Relaxed structures: Pb4SSe3

In Pb4SSe3, every Pb atom was replaced by Ge or Sn. Each began in the structure of Pb4SSe3, and the atoms and the lattice relaxed within its symmetry.

Pb4SSe3 (P4/mmm), relaxed in revTPSS (VASP):
{"group": "P4/mmm", "cell": {"a": 4.309, "c": 12.219}, "sites": [["Pb", "1c", 0.5, 0.5, 0], ["Pb", "1d", 0.5, 0.5, 0.5], ["Pb", "2g", 0, 0, 0.255], ["S", "1b", 0, 0, 0.5], ["Se", "1a", 0, 0, 0], ["Se", "2h", 0.5, 0.5, 0.2511]]}

Pb4SSe3 (P4/mmm), relaxed in vdW-DF (SIESTA):
{"group": "P4/mmm", "cell": {"a": 4.472, "c": 12.677}, "sites": [["Pb", "1c", 0.5, 0.5, 0], ["Pb", "1d", 0.5, 0.5, 0.5], ["Pb", "2g", 0, 0, 0.2555], ["S", "1b", 0, 0, 0.5], ["Se", "1a", 0, 0, 0], ["Se", "2h", 0.5, 0.5, 0.2514]]}

Ge4SSe3 (P4/mmm), unstable to distortion according to a learned potential, relaxed in r2SCAN (VASP):
{"group": "P4/mmm", "cell": {"a": 3.937, "c": 11.111}, "sites": [["Ge", "1c", 0.5, 0.5, 0], ["Ge", "1d", 0.5, 0.5, 0.5], ["Ge", "2g", 0, 0, 0.2564], ["S", "1b", 0, 0, 0.5], ["Se", "1a", 0, 0, 0], ["Se", "2h", 0.5, 0.5, 0.2518]]}

Ge4SSe3 (P4/mmm), unstable to distortion according to a learned potential, relaxed in revTPSS (VASP):
{"group": "P4/mmm", "cell": {"a": 3.932, "c": 11.099}, "sites": [["Ge", "1c", 0.5, 0.5, 0], ["Ge", "1d", 0.5, 0.5, 0.5], ["Ge", "2g", 0, 0, 0.2562], ["S", "1b", 0, 0, 0.5], ["Se", "1a", 0, 0, 0], ["Se", "2h", 0.5, 0.5, 0.2513]]}

Ge4SSe3 (P4/mmm), unstable to distortion according to a learned potential, relaxed in vdW-DF (SIESTA):
{"group": "P4/mmm", "cell": {"a": 4.113, "c": 11.613}, "sites": [["Ge", "1c", 0.5, 0.5, 0], ["Ge", "1d", 0.5, 0.5, 0.5], ["Ge", "2g", 0, 0, 0.2566], ["S", "1b", 0, 0, 0.5], ["Se", "1a", 0, 0, 0], ["Se", "2h", 0.5, 0.5, 0.2518]]}

Sn4SSe3 (P4/mmm), unstable to distortion according to a learned potential, relaxed in r2SCAN (VASP):
{"group": "P4/mmm", "cell": {"a": 4.21, "c": 11.952}, "sites": [["S", "1b", 0, 0, 0.5], ["Se", "1a", 0, 0, 0], ["Se", "2h", 0.5, 0.5, 0.2514], ["Sn", "1c", 0.5, 0.5, 0], ["Sn", "1d", 0.5, 0.5, 0.5], ["Sn", "2g", 0, 0, 0.2559]]}

Sn4SSe3 (P4/mmm), unstable to distortion according to a learned potential, relaxed in LDA (GPAW):
{"group": "P4/mmm", "cell": {"a": 4.118, "c": 11.693}, "sites": [["S", "1b", 0, 0, 0.5], ["Se", "1a", 0, 0, 0], ["Se", "2h", 0.5, 0.5, 0.2512], ["Sn", "1c", 0.5, 0.5, 0], ["Sn", "1d", 0.5, 0.5, 0.5], ["Sn", "2g", 0, 0, 0.2558]]}

Sn4SSe3 (P4/mmm), unstable to distortion according to a learned potential, relaxed in revTPSS (VASP):
{"group": "P4/mmm", "cell": {"a": 4.189, "c": 11.894}, "sites": [["S", "1b", 0, 0, 0.5], ["Se", "1a", 0, 0, 0], ["Se", "2h", 0.5, 0.5, 0.251], ["Sn", "1c", 0.5, 0.5, 0], ["Sn", "1d", 0.5, 0.5, 0.5], ["Sn", "2g", 0, 0, 0.2558]]}

Sn4SSe3 (P4/mmm), unstable to distortion according to a learned potential, relaxed in vdW-DF (SIESTA):
{"group": "P4/mmm", "cell": {"a": 4.38, "c": 12.435}, "sites": [["S", "1b", 0, 0, 0.5], ["Se", "1a", 0, 0, 0], ["Se", "2h", 0.5, 0.5, 0.2518], ["Sn", "1c", 0.5, 0.5, 0], ["Sn", "1d", 0.5, 0.5, 0.5], ["Sn", "2g", 0, 0, 0.2563]]}

Sn4SSe3 (P4/mmm), held on the lattice of Pb4SSe3, relaxed in r2SCAN (VASP):
{"group": "P4/mmm", "cell": {"a": 4.331, "c": 12.281}, "sites": [["S", "1b", 0, 0, 0.5], ["Se", "1a", 0, 0, 0], ["Se", "2h", 0.5, 0.5, 0.2523], ["Sn", "1c", 0.5, 0.5, 0], ["Sn", "1d", 0.5, 0.5, 0.5], ["Sn", "2g", 0, 0, 0.2569]]}

Sn4SSe3 (P4/mmm), held on the lattice of Pb4SSe3, relaxed in LDA (GPAW):
{"group": "P4/mmm", "cell": {"a": 4.224, "c": 11.989}, "sites": [["S", "1b", 0, 0, 0.5], ["Se", "1a", 0, 0, 0], ["Se", "2h", 0.5, 0.5, 0.2517], ["Sn", "1c", 0.5, 0.5, 0], ["Sn", "1d", 0.5, 0.5, 0.5], ["Sn", "2g", 0, 0, 0.2564]]}

Sn4SSe3 (P4/mmm), held on the lattice of Pb4SSe3, relaxed in revTPSS (VASP):
{"group": "P4/mmm", "cell": {"a": 4.309, "c": 12.219}, "sites": [["S", "1b", 0, 0, 0.5], ["Se", "1a", 0, 0, 0], ["Se", "2h", 0.5, 0.5, 0.2518], ["Sn", "1c", 0.5, 0.5, 0], ["Sn", "1d", 0.5, 0.5, 0.5], ["Sn", "2g", 0, 0, 0.2567]]}

Sn4SSe3 (P4/mmm), held on the lattice of Pb4SSe3, relaxed in vdW-DF (SIESTA):
{"group": "P4/mmm", "cell": {"a": 4.472, "c": 12.678}, "sites": [["S", "1b", 0, 0, 0.5], ["Se", "1a", 0, 0, 0], ["Se", "2h", 0.5, 0.5, 0.2526], ["Sn", "1c", 0.5, 0.5, 0], ["Sn", "1d", 0.5, 0.5, 0.5], ["Sn", "2g", 0, 0, 0.2568]]}
